Crystal record: La4GeAsTe2 (P2/m)

The starting structure is a calculated one from the Alexandria database (agm004810687).

We optimised the atoms and lattice with plane-wave r2SCAN in our DFT code, keeping the symmetry. For comparison we relaxed it with the hybrid HSE06 (our DFT code), PBEsol (our DFT code) and the machine-learned potential PET-MAD-S 1.6.

Computing times, on virtual CPUs of a shared AMD EPYC server
Method | k-points | One run
r2SCAN (our DFT code) | 5×8×5 | 2.5 min on 1 CPU
r2SCAN (VASP) | 5×8×5 | not given
PBEsol (our DFT code) | 5×8×5 | 78 s on 1 CPU
rMS-RPBEl (VASP) | 5×8×5 | not given
r2SCAN+SOC (our DFT code) | 5×8×5 | 2 min on 4 CPUs
HSE06 (our DFT code) | 4×7×4 | 1.9 min on 4 CPUs
PET-MAD-S 1.6 | n/a | under 1 s on 1 CPU
One run is the wall time to compute the 8-atom cell from scratch, at fixed geometry with those k-points, plus any analysis of its bands, orbitals and charges, which differs between methods.

HSE06 tends to make a metal's bands too wide and its moments too large, so a GGA is often nearer to measurement. The density of states is a broadened average over interpolated bands, and can be 20% or more from the value at the Fermi level itself. The k-mesh alone can make changes of about 3% in the density of states, so its trend here is hardly resolved.

Property | r2SCAN | HSE06 | PBEsol | PET-MAD-S 1.6
Formation energy (eV/atom) | −1.723 | −1.708 | −1.461 | −1.719
Volume per atom (Å³) | 32.44 | 32.04 | 30.92 | 32.41
Bulk modulus (GPa) | n/a | 61 | 63 | 52
Density of states at E_F (states/eV per atom) | 0.33 | 0.28 | 0.34 | n/a
Shear modulus (GPa) | n/a | 36 | 35 | 31
Debye temperature from elasticity (K) | n/a | 251 | 245 | 234
Highest phonon at Γ (cm⁻¹) | n/a | 168 | 165 | 149

It has no band gap in r2SCAN, and the states at the Fermi level are mainly La d. It has none in HSE06 either.

At 0 K, PBEsol finds no imaginary vibration at the zone centre.

The crystal is monoclinic (P2/m). Its primitive cell in fractional coordinates:
a, b, c = 7.753, 4.479, 7.908 Å; α, β, γ = 90°, 109.1°, 90°
Ge 0 0 0
As 0.5 0.5 0
Te 0 0.5 0.5
Te 0.5 0 0.5
La 0.2564 0 0.7763
La 0.7436 0 0.2237
La 0.2396 0.5 0.2245
La 0.7604 0.5 0.7755